Relaxed structures: TaSiC2

In TaSiC2, a fraction x of the Ta atoms was replaced by Zr. Every composition used one cell of 16 atoms with 4 of these sites, and the atoms and the lattice relaxed.

TaSiC2 (P1), relaxed in r2SCAN (VASP):
16
Lattice="5.5046 1.6252 -0.4742 2.7209 1.6263 5.0128 0.001 -6.5045 -0.0007" pbc="T T T"
C 2.293 -4.879 -0.097
C 2.293 -1.627 -0.097
C 4.849 -3.253 0.064
C 4.849 0 0.064
Ta 4.219 -4.879 1.242
Ta 4.219 -1.627 1.242
Ta 1.246 -4.878 1.916
Ta 1.245 -1.626 1.916
C 6.03 -1.627 2.445
C 6.029 1.625 2.445
C 3.109 -4.878 3.113
C 3.109 -1.626 3.114
Si 3.287 -3.252 4.062
Si 3.286 0 4.063
Si 5.819 -1.626 4.271
Si 5.818 1.626 4.271

TaSiC2 (P1), relaxed in PBEsol (VASP):
16
Lattice="5.4597 1.6194 -0.4913 2.6831 1.6201 5.0109 0.0009 -6.4806 -0.0005" pbc="T T T"
C 2.278 -4.861 -0.092
C 2.277 -1.62 -0.092
C 4.823 -3.241 0.055
C 4.823 0 0.055
Ta 4.164 -4.861 1.238
Ta 4.164 -1.621 1.238
Ta 1.219 -4.86 1.899
Ta 1.219 -1.62 1.899
C 5.979 -1.621 2.434
C 5.978 1.619 2.434
C 3.083 -4.861 3.103
C 3.083 -1.62 3.103
Si 3.241 -3.241 4.051
Si 3.24 0 4.051
Si 5.755 -1.62 4.259
Si 5.754 1.62 4.259

ZrTa3Si4C8 (P1), relaxed in PBEsol (VASP):
16
Lattice="5.5493 1.6299 -0.5044 2.7144 1.6313 5.0043 -0.0003 -6.519 -0.0018" pbc="T T T"
C 2.288 -4.892 -0.1
C 2.31 -1.627 -0.102
C 4.9 -3.209 0.02
C 4.902 -0.051 0.024
Ta 4.264 -1.629 1.2
Zr 4.212 -4.891 1.25
Ta 1.238 -4.886 1.925
Ta 1.279 -1.632 1.909
C 6.051 -1.616 2.406
C 6.122 1.616 2.416
C 3.04 -4.886 3.14
C 3.131 -1.629 3.065
Si 3.284 -3.257 4.049
Si 3.277 0.001 4.053
Si 5.84 -1.622 4.241
Si 5.835 1.625 4.236

ZrTaSi2C4 (P1), relaxed in PBEsol (VASP):
16
Lattice="5.6487 1.6451 -0.5141 2.7532 1.6485 4.9942 -0.0056 -6.5634 -0.0068" pbc="T T T"
C 2.368 -4.911 -0.151
C 2.31 -1.652 -0.07
C 4.962 -3.329 -0.004
C 4.968 0.049 0
Ta 4.366 -4.923 1.175
Zr 4.284 -1.634 1.234
Zr 1.331 -4.921 1.9
Ta 1.265 -1.635 1.956
C 6.155 -1.579 2.402
C 6.103 1.597 2.398
C 3.262 -4.915 3.055
C 3.071 -1.629 3.122
Si 3.337 -3.276 4.034
Si 3.336 0.012 4.047
Si 5.931 -1.636 4.217
Si 5.918 1.654 4.227

ZrSiC2 (Cm), relaxed in r2SCAN (VASP):
{"group": "Cm", "cell": {"a": 11.569, "b": 3.34, "c": 6.296, "beta": 121.98}, "sites": [["C", "2a", 0.0433, 0.5, 0.1659], ["C", "2a", 0.0523, 0, 0.755], ["C", "2a", 0.289, 0, 0.5938], ["C", "2a", 0.3153, 0.5, 0.1915], ["Si", "2a", 0.2447, 0.5, 0.3907], ["Si", "2a", 0.4922, 0, 0.8169], ["Zr", "2a", 0.0366, 0, 0.3798], ["Zr", "2a", 0.2768, 0, 0.9563]]}

ZrSiC2 (Cm), relaxed in PBEsol (VASP):
{"group": "Cm", "cell": {"a": 11.471, "b": 3.324, "c": 6.307, "beta": 122.43}, "sites": [["C", "2a", 0.1856, 0, 0.8088], ["C", "2a", 0.2126, 0.5, 0.4074], ["C", "2a", 0.448, 0.5, 0.2465], ["C", "2a", 0.4606, 0, 0.8373], ["Si", "2a", 0.0074, 0.5, 0.1842], ["Si", "2a", 0.2559, 0, 0.6092], ["Zr", "2a", 0.2185, 0.5, 0.0409], ["Zr", "2a", 0.4613, 0.5, 0.6157]]}
